Relaxed structures: ZrPd5Ag2

One point defect at a time was put into ZrPd5Ag2: Ag-on-Zr antisite; Pd-on-Ag antisite; H interstitial. The perfect cell has 32 atoms. Its lattice was held, and the atoms relaxed.

ZrPd5Ag2 (I4/mmm), relaxed in r2SCAN+D3(BJ):
{"group": "I4/mmm", "cell": {"a": 4.041, "c": 15.432}, "sites": [["Ag", "4e", 0, 0, 0.2513], ["Pd", "2b", 0, 0, 0.5], ["Pd", "8g", 0, 0.5, 0.1228], ["Zr", "2a", 0, 0, 0]]}

A neutral Ag-on-Zr antisite in ZrPd5Ag2 (I4/mmm), 32-atom cell, relaxed in r2SCAN:
{"group": "C2/m", "cell": {"a": 11.503, "b": 11.503, "c": 8.281, "beta": 110.32}, "sites": [["Ag", "2a", 0, 0, 0], ["Ag", "4i", 0.1248, 0, 0.5016], ["Ag", "4i", 0.1265, 0.5, 0.5038], ["Ag", "8j", 0.125, 0.2494, 0.4999], ["Pd", "4g", 0, 0.2521, 0], ["Pd", "4i", 0.2479, 0.5, 0.9998], ["Pd", "8j", 0.0628, 0.3749, 0.7537], ["Pd", "8j", 0.065, 0.1263, 0.7561], ["Pd", "8j", 0.1862, 0.3751, 0.2462], ["Pd", "8j", 0.1869, 0.1264, 0.2436], ["Zr", "2b", 0, 0.5, 0], ["Zr", "4e", 0.25, 0.25, 0]]}

A neutral Ag-on-Zr antisite in ZrPd5Ag2 (I4/mmm), 32-atom cell, relaxed in PBEsol:
{"group": "C2/m", "cell": {"a": 11.398, "b": 11.398, "c": 8.211, "beta": 110.31}, "sites": [["Ag", "2a", 0, 0, 0], ["Ag", "4i", 0.1248, 0, 0.5015], ["Ag", "4i", 0.1262, 0.5, 0.5028], ["Ag", "8j", 0.1251, 0.2495, 0.5003], ["Pd", "4g", 0, 0.2517, 0], ["Pd", "4i", 0.2483, 0.5, 0.9998], ["Pd", "8j", 0.0628, 0.3748, 0.753], ["Pd", "8j", 0.0641, 0.1259, 0.7549], ["Pd", "8j", 0.1864, 0.3749, 0.247], ["Pd", "8j", 0.1868, 0.1259, 0.2449], ["Zr", "2b", 0, 0.5, 0], ["Zr", "4e", 0.25, 0.25, 0]]}

A neutral Pd-on-Ag antisite in ZrPd5Ag2 (I4/mmm), 32-atom cell, relaxed in r2SCAN:
32
Lattice="0 8.1341 0 8.1341 0 0 -2.0335 -2.0335 -7.7653" pbc="T T T"
Pd 0.001 4.068 -7.761
Pd 4.066 -0.001 -7.742
Pd 2.03 0.003 -5.858
Pd 6.104 0.012 -5.862
Pd -0.012 2.033 -5.866
Pd 4.079 2.037 -5.862
Pd 2.034 4.063 -5.862
Pd 6.1 4.055 -5.866
Pd -0.004 6.101 -5.862
Pd 4.07 6.097 -5.858
Ag -0.015 0.015 -3.905
Ag 4.082 0.015 -3.908
Ag 2.033 2.034 -3.855
Pd 6.1 2.033 -3.869
Ag -0.015 4.052 -3.908
Ag 4.082 4.052 -3.905
Ag 2.033 6.1 -3.857
Ag 6.101 6.1 -3.855
Pd 2.034 0.003 -1.899
Pd 6.1 0.021 -1.905
Pd -0.021 2.033 -1.907
Pd 4.088 2.033 -1.905
Pd 6.1 4.046 -1.907
Pd 2.034 4.064 -1.9
Pd -0.003 6.101 -1.9
Pd 4.07 6.101 -1.899
Zr -0.001 0.001 -0.006
Zr 4.068 0.001 -0.004
Pd 2.034 2.033 -0.003
Zr -0.001 4.066 -0.008
Zr 4.068 4.066 -0.006
Pd 6.1 6.101 -0.003

A neutral Pd-on-Ag antisite in ZrPd5Ag2 (I4/mmm), 32-atom cell, relaxed in PBEsol:
32
Lattice="0 8.0598 0 8.0598 0 0 -2.0149 -2.0149 -7.7006" pbc="T T T"
Pd 4.03 0 -7.679
Pd 0 4.03 -7.697
Pd 2.012 0.004 -5.802
Pd 6.048 0.013 -5.802
Pd -0.012 2.014 -5.806
Pd 4.043 2.018 -5.802
Pd 2.016 4.026 -5.805
Pd 6.044 4.018 -5.806
Pd -0.004 6.046 -5.805
Pd 4.034 6.041 -5.802
Ag -0.013 0.013 -3.867
Ag 4.043 0.013 -3.869
Ag -0.013 4.017 -3.87
Ag 4.043 4.017 -3.867
Ag 2.015 2.015 -3.83
Pd 6.044 2.015 -3.843
Ag 2.015 6.045 -3.831
Ag 6.045 6.045 -3.83
Pd 2.016 0.003 -1.891
Pd 6.044 0.02 -1.899
Pd -0.02 2.014 -1.901
Pd 4.05 2.014 -1.899
Pd 2.016 4.027 -1.893
Pd 6.044 4.01 -1.901
Pd -0.003 6.046 -1.893
Pd 4.033 6.045 -1.891
Zr -0.001 0.001 -0.006
Zr 4.031 0.001 -0.003
Pd 2.015 2.015 -0.003
Zr -0.001 4.029 -0.007
Zr 4.031 4.029 -0.006
Pd 6.045 6.045 -0.003

A neutral H interstitial in ZrPd5Ag2 (I4/mmm), 32-atom cell, relaxed in r2SCAN:
33
Lattice="0 8.1341 0 8.1341 0 0 -2.0335 -2.0335 -7.7653" pbc="T T T"
Pd 0.004 0.003 -7.751
Pd 4.068 0.002 -7.699
Zr 2.051 2.05 -7.715
Zr 6.086 2.052 -7.712
Pd 0.002 4.068 -7.699
Pd 4.068 4.068 -7.691
Zr 2.052 6.086 -7.712
Zr 6.085 6.084 -7.729
H -0.052 -0.04 -5.947
Pd 2.032 0.002 -5.804
Pd 6.105 -0.001 -5.801
Pd 0.003 2.032 -5.803
Pd 4.068 2.029 -5.797
Pd 2.029 4.068 -5.797
Pd 6.106 4.072 -5.797
Pd 0 6.104 -5.801
Pd 4.072 6.106 -5.797
Ag 4.068 0.001 -3.852
Ag 0.002 4.067 -3.852
Ag 0.004 0.003 -3.772
Ag 2.042 2.041 -3.78
Ag 6.095 2.042 -3.79
Ag 4.068 4.068 -3.846
Ag 2.042 6.095 -3.79
Ag 6.095 6.095 -3.785
Pd 2.046 -0.006 -1.838
Pd 6.091 0 -1.837
Pd -0.006 2.045 -1.838
Pd 4.076 2.038 -1.836
Pd 2.038 4.075 -1.836
Pd 6.098 4.07 -1.834
Pd 0.001 6.091 -1.837
Pd 4.07 6.098 -1.834

A neutral H interstitial in ZrPd5Ag2 (I4/mmm), 32-atom cell, relaxed in PBEsol:
33
Lattice="0 8.0598 0 8.0598 0 0 -2.0149 -2.0149 -7.7006" pbc="T T T"
Pd 0.001 0.001 -7.689
Zr 2.03 2.03 -7.651
Zr 6.03 6.03 -7.661
Pd 4.03 0.001 -7.638
Zr 6.03 2.03 -7.647
Pd 0.001 4.03 -7.638
Pd 4.029 4.03 -7.629
Zr 2.03 6.03 -7.647
H -0.006 -0.018 -5.864
Pd 2.016 0.002 -5.745
Pd 6.044 -0.001 -5.745
Pd 0.001 2.016 -5.745
Pd 4.029 2.011 -5.741
Pd 2.011 4.029 -5.741
Pd 6.049 4.033 -5.741
Pd -0.002 6.044 -5.744
Pd 4.033 6.049 -5.741
Ag 4.03 0.001 -3.811
Ag 2.022 2.022 -3.757
Ag 6.038 2.023 -3.766
Ag 0 4.03 -3.811
Ag 4.03 4.03 -3.808
Ag 2.022 6.038 -3.765
Ag 6.038 6.039 -3.763
Ag 0.001 0.001 -3.742
Pd 2.025 -0.006 -1.832
Pd 6.035 -0.001 -1.831
Pd -0.007 2.025 -1.832
Pd 4.037 2.018 -1.831
Pd 2.018 4.037 -1.831
Pd 6.042 4.032 -1.829
Pd -0.001 6.035 -1.831
Pd 4.031 6.043 -1.829

A neutral H interstitial in ZrPd5Ag2 (I4/mmm), 32-atom cell, relaxed in r2SCAN+D3(BJ):
33
Lattice="0 8.0815 0 8.0815 0 0 -2.0204 -2.0204 -7.716" pbc="T T T"
Pd 0 0.001 -7.702
Pd 4.04 0.001 -7.651
Zr 2.036 2.037 -7.667
Zr 6.045 2.036 -7.662
Pd 0 4.04 -7.651
Zr 2.036 6.045 -7.663
Zr 6.045 6.045 -7.678
Pd 4.04 4.04 -7.643
H 0.009 -0.003 -5.897
Pd 2.019 0.001 -5.759
Pd 6.062 -0.002 -5.759
Pd 0 2.019 -5.759
Pd 4.04 2.016 -5.754
Pd 2.016 4.04 -5.754
Pd 6.065 4.044 -5.754
Pd -0.003 6.062 -5.759
Pd 4.043 6.066 -5.754
Ag 4.04 0 -3.823
Ag 2.027 2.027 -3.76
Ag 6.054 2.027 -3.769
Ag 0 4.041 -3.823
Ag 4.04 4.04 -3.82
Ag 2.027 6.055 -3.769
Ag 6.054 6.055 -3.766
Ag -0.001 0 -3.748
Pd 2.031 -0.007 -1.833
Pd 6.05 -0.001 -1.831
Pd -0.007 2.031 -1.833
Pd 4.048 2.023 -1.831
Pd 2.023 4.048 -1.831
Pd 6.058 4.042 -1.83
Pd -0.002 6.05 -1.831
Pd 4.042 6.058 -1.83
